Relaxed structures: Rh5Pt2

One point defect at a time was put into Rh5Pt2: Rh vacancy (site 1 of 3); Rh vacancy (site 2 of 3); Rh vacancy (site 3 of 3). The perfect cell has 35 atoms. Its lattice was held, and the atoms relaxed.

A neutral Rh vacancy (site 1 of 3) in Rh5Pt2 (I4/mmm), 35-atom cell, relaxed in r2SCAN:
{"group": "I4/m", "cell": {"a": 6.059, "c": 27.023}, "sites": [["Pt", "4e", 0, 0, 0.2886], ["Pt", "16i", 0.101, 0.2999, 0.211], ["Rh", "4e", 0, 0, 0.1375], ["Rh", "4e", 0, 0, 0.4302], ["Rh", "8h", 0.098, 0.3037, 0.5], ["Rh", "16i", 0.0998, 0.297, 0.0691], ["Rh", "16i", 0.1006, 0.3, 0.3619]]}

A neutral Rh vacancy (site 1 of 3) in Rh5Pt2 (I4/mmm), 35-atom cell, relaxed in PBEsol:
{"group": "I4/m", "cell": {"a": 6.029, "c": 26.857}, "sites": [["Pt", "4e", 0, 0, 0.2885], ["Pt", "16i", 0.1009, 0.2999, 0.2112], ["Rh", "4e", 0, 0, 0.1378], ["Rh", "4e", 0, 0, 0.4301], ["Rh", "8h", 0.0985, 0.303, 0.5], ["Rh", "16i", 0.0998, 0.2972, 0.0691], ["Rh", "16i", 0.1002, 0.3001, 0.3618]]}

A neutral Rh vacancy (site 2 of 3) in Rh5Pt2 (I4/mmm), 35-atom cell, relaxed in r2SCAN:
{"group": "I4", "cell": {"a": 6.059, "c": 27.023}, "sites": [["Pt", "2a", 0, 0, 0.0868], ["Pt", "2a", 0, 0, 0.5115], ["Pt", "8c", 0.0986, 0.2966, 0.0098], ["Pt", "8c", 0.1023, 0.3, 0.5881], ["Rh", "2a", 0, 0, 0.23], ["Rh", "2a", 0, 0, 0.371], ["Rh", "2a", 0, 0, 0.6612], ["Rh", "2a", 0, 0, 0.801], ["Rh", "8c", 0.0993, 0.3001, 0.1612], ["Rh", "8c", 0.1004, 0.2972, 0.8712], ["Rh", "8c", 0.1006, 0.2997, 0.3006], ["Rh", "8c", 0.1013, 0.3055, 0.4388], ["Rh", "8c", 0.1017, 0.2992, 0.7303]]}

A neutral Rh vacancy (site 2 of 3) in Rh5Pt2 (I4/mmm), 35-atom cell, relaxed in PBEsol:
{"group": "I4", "cell": {"a": 6.029, "c": 26.857}, "sites": [["Pt", "2a", 0, 0, 0.0868], ["Pt", "2a", 0, 0, 0.5116], ["Pt", "8c", 0.0987, 0.2966, 0.01], ["Pt", "8c", 0.102, 0.3, 0.5879], ["Rh", "2a", 0, 0, 0.23], ["Rh", "2a", 0, 0, 0.3709], ["Rh", "2a", 0, 0, 0.661], ["Rh", "2a", 0, 0, 0.801], ["Rh", "8c", 0.0995, 0.3001, 0.1609], ["Rh", "8c", 0.1002, 0.2998, 0.3006], ["Rh", "8c", 0.1002, 0.2974, 0.8712], ["Rh", "8c", 0.1013, 0.3047, 0.4391], ["Rh", "8c", 0.1014, 0.2993, 0.7302]]}

A neutral Rh vacancy (site 3 of 3) in Rh5Pt2 (I4/mmm), 35-atom cell, relaxed in r2SCAN:
{"group": "I4", "cell": {"a": 6.059, "c": 27.023}, "sites": [["Pt", "2a", 0, 0, 0.0899], ["Pt", "2a", 0, 0, 0.5112], ["Pt", "8c", 0.1001, 0.2998, 0.0118], ["Pt", "8c", 0.1007, 0.3, 0.5891], ["Rh", "2a", 0, 0, 0.369], ["Rh", "2a", 0, 0, 0.6614], ["Rh", "2a", 0, 0, 0.7998], ["Rh", "2a", 0, 0, 0.9383], ["Rh", "8c", 0.0984, 0.3045, 0.7298], ["Rh", "8c", 0.099, 0.294, 0.1628], ["Rh", "8c", 0.0997, 0.2973, 0.2989], ["Rh", "8c", 0.1003, 0.3001, 0.8694], ["Rh", "8c", 0.1017, 0.2998, 0.4382]]}

A neutral Rh vacancy (site 3 of 3) in Rh5Pt2 (I4/mmm), 35-atom cell, relaxed in PBEsol:
{"group": "I4", "cell": {"a": 6.029, "c": 26.857}, "sites": [["Pt", "2a", 0, 0, 0.0896], ["Pt", "2a", 0, 0, 0.5114], ["Pt", "8c", 0.1002, 0.2998, 0.0119], ["Pt", "8c", 0.1004, 0.3001, 0.589], ["Rh", "2a", 0, 0, 0.3691], ["Rh", "2a", 0, 0, 0.6611], ["Rh", "2a", 0, 0, 0.7998], ["Rh", "2a", 0, 0, 0.9386], ["Rh", "8c", 0.0987, 0.3037, 0.7298], ["Rh", "8c", 0.099, 0.2945, 0.1625], ["Rh", "8c", 0.0997, 0.2974, 0.299], ["Rh", "8c", 0.1, 0.3002, 0.8694], ["Rh", "8c", 0.1014, 0.2999, 0.4385]]}
